Triclinic Li5CuSb2S8 from first principles

This crystal was modelled from Cu3SbS4 (Pmn21) by replacing 83.3% of the Cu by Li in an ordered pattern.

How was it computed?
We optimised the atoms and lattice with plane-wave PBEsol in VASP. We then ran the hybrid HSE06 (VASP) on the result. For comparison we relaxed it with the machine-learned potential PET-OMAD-S.

Computing times, on virtual CPUs of a shared Intel Xeon server
Method | k-points | One run
PBEsol (VASP) | 4×5×5 | 2.7 min on 8 CPUs
r2SCAN (VASP) | 4×5×5 | 11 min on 8 CPUs
HSE06 (VASP) | 3×3×3 | 12 min on 16 CPUs
PET-OMAD-S | n/a | under 1 s on 1 CPU
One run is the wall time to compute the 16-atom cell from scratch, at fixed geometry with those k-points, plus any analysis of its bands, orbitals and charges, which differs between methods.

Spin-orbit coupling is left out of the properties listed below, though the crystal holds Sb. The formation energy's elemental references include the S8 molecule.

What does the calculation predict?
Band gap (eV): PBEsol gives 1.20, HSE06 gives 2.36
Formation energy (eV/atom): PBEsol gives −0.749, PET-OMAD-S gives −0.752
Volume per atom (Å³): PBEsol gives 21.02, PET-OMAD-S gives 20.99
Bulk modulus (GPa): PET-OMAD-S gives 35

In PBEsol the gap is direct; the valence edge is mainly Cu d and S p; the conduction edge is mainly S p and Sb s.

What is known of its stability?
At 0 K, PET-OMAD-S finds no imaginary vibration in a supercell of 64 atoms.

Where are the atoms?
The crystal is triclinic (P1). Its primitive cell in POSCAR format:
Li5CuSb2S8
1.0
7.8948 0.0039 0.0046
0.0035 6.7125 -0.0036
0.0037 -0.0035 6.345
S Li Cu Sb
8 5 1 2
Direct
0.002 0.8414 0.3765
0.4859 0.1628 0.8812
0.0108 0.1897 0.8736
0.4987 0.8194 0.3746
0.2559 0.6463 0.8842
0.2461 0.3352 0.3593
0.7445 0.6712 0.8786
0.7567 0.3333 0.3773
0.0041 0.8449 0.9938
0.4988 0.1591 0.4941
0.2469 0.669 0.5011
0.7537 0.6738 0.4981
0.745 0.3275 0.9952
0.251 0.3258 0.0029
0.0034 0.1724 0.4979
0.4966 0.8282 0.003